Relaxed structures: Ta3N5

In Ta3N5, every Ta atom was replaced by V, Nb or Sb. Each began in the structure of Ta3N5, and the atoms and the lattice relaxed within its symmetry.

V3N5 (Cmcm), unstable to distortion according to a learned potential, relaxed in PBEsol (VASP):
{"group": "Cmcm", "cell": {"a": 3.687, "b": 9.42, "c": 9.485}, "sites": [["N", "4c", 0, 0.2385, 0.75], ["N", "8f", 0, 0.0477, 0.124], ["N", "8f", 0, 0.3172, 0.0718], ["V", "4c", 0, 0.2176, 0.25], ["V", "8f", 0, 0.1283, 0.5559]]}

V3N5 (Cmcm), held on the lattice of Ta3N5, relaxed in PBEsol (VASP):
{"group": "Cmcm", "cell": {"a": 3.884, "b": 10.223, "c": 10.243}, "sites": [["N", "4c", 0, 0.2302, 0.75], ["N", "8f", 0, 0.0795, 0.0888], ["N", "8f", 0, 0.3807, 0.1124], ["V", "4c", 0, 0.2767, 0.25], ["V", "8f", 0, 0.0922, 0.5853]]}
